Relaxed structures: Ta5Pt

In Ta5Pt, every Ta atom was replaced by V or Nb. Each began in the structure of Ta5Pt, and the atoms and the lattice relaxed within its symmetry.

Ta5Pt (C2/m), relaxed in MS-PBEl (VASP):
{"group": "C2/m", "cell": {"a": 10.176, "b": 3.362, "c": 6.367, "beta": 108.62}, "sites": [["Pt", "2c", 0, 0, 0.5], ["Ta", "2a", 0, 0, 0], ["Ta", "4i", 0.1648, 0.5, 0.834], ["Ta", "4i", 0.1684, 0.5, 0.3324]]}

Ta5Pt (C2/m), relaxed in r2SCAN+SOC (our DFT code):
{"group": "C2/m", "cell": {"a": 10.233, "b": 3.374, "c": 6.399, "beta": 108.77}, "sites": [["Pt", "2c", 0, 0, 0.5], ["Ta", "2a", 0, 0, 0], ["Ta", "4i", 0.165, 0.5, 0.8335], ["Ta", "4i", 0.1677, 0.5, 0.3326]]}

V5Pt (C2/m), relaxed in r2SCAN+SOC (our DFT code):
{"group": "C2/m", "cell": {"a": 9.388, "b": 3.057, "c": 5.922, "beta": 108.53}, "sites": [["Pt", "2c", 0, 0, 0.5], ["V", "2a", 0, 0, 0], ["V", "4i", 0.1678, 0.5, 0.8424], ["V", "4i", 0.1727, 0.5, 0.3288]]}

Nb5Pt (C2/m), relaxed in MS-PBEl (VASP):
{"group": "C2/m", "cell": {"a": 10.155, "b": 3.374, "c": 6.388, "beta": 108.29}, "sites": [["Nb", "2a", 0, 0, 0], ["Nb", "4i", 0.1631, 0.5, 0.833], ["Nb", "4i", 0.1702, 0.5, 0.333], ["Pt", "2c", 0, 0, 0.5]]}

Nb5Pt (C2/m), relaxed in r2SCAN+SOC (our DFT code):
{"group": "C2/m", "cell": {"a": 10.2, "b": 3.384, "c": 6.411, "beta": 108.39}, "sites": [["Nb", "2a", 0, 0, 0], ["Nb", "4i", 0.1632, 0.5, 0.8334], ["Nb", "4i", 0.1702, 0.5, 0.3329], ["Pt", "2c", 0, 0, 0.5]]}

V5Pt (C2/m), held on the lattice of Ta5Pt, relaxed in r2SCAN (our DFT code):
{"group": "C2/m", "cell": {"a": 10.246, "b": 3.372, "c": 6.401, "beta": 108.75}, "sites": [["Pt", "2c", 0, 0, 0.5], ["V", "2a", 0, 0, 0], ["V", "4i", 0.1698, 0.5, 0.328], ["V", "4i", 0.17, 0.5, 0.8418]]}

V5Pt (C2/m), held on the lattice of Ta5Pt, relaxed in PBEsol (our DFT code):
{"group": "C2/m", "cell": {"a": 10.166, "b": 3.356, "c": 6.362, "beta": 108.63}, "sites": [["Pt", "2c", 0, 0, 0.5], ["V", "2a", 0, 0, 0], ["V", "4i", 0.1702, 0.5, 0.8423], ["V", "4i", 0.1703, 0.5, 0.3271]]}

V5Pt (C2/m), held on the lattice of Ta5Pt, relaxed in r2SCAN+SOC (our DFT code):
{"group": "C2/m", "cell": {"a": 10.233, "b": 3.374, "c": 6.399, "beta": 108.77}, "sites": [["Pt", "2c", 0, 0, 0.5], ["V", "2a", 0, 0, 0], ["V", "4i", 0.1696, 0.5, 0.8413], ["V", "4i", 0.1699, 0.5, 0.3286]]}

V5Pt (C2/m), held on the lattice of Ta5Pt, relaxed in HSE06 (our DFT code):
{"group": "C2/m", "cell": {"a": 10.264, "b": 3.37, "c": 6.401, "beta": 108.95}, "sites": [["Pt", "2c", 0, 0, 0.5], ["V", "2a", 0, 0, 0], ["V", "4i", 0.1693, 0.5, 0.8438], ["V", "4i", 0.1717, 0.5, 0.3277]]}
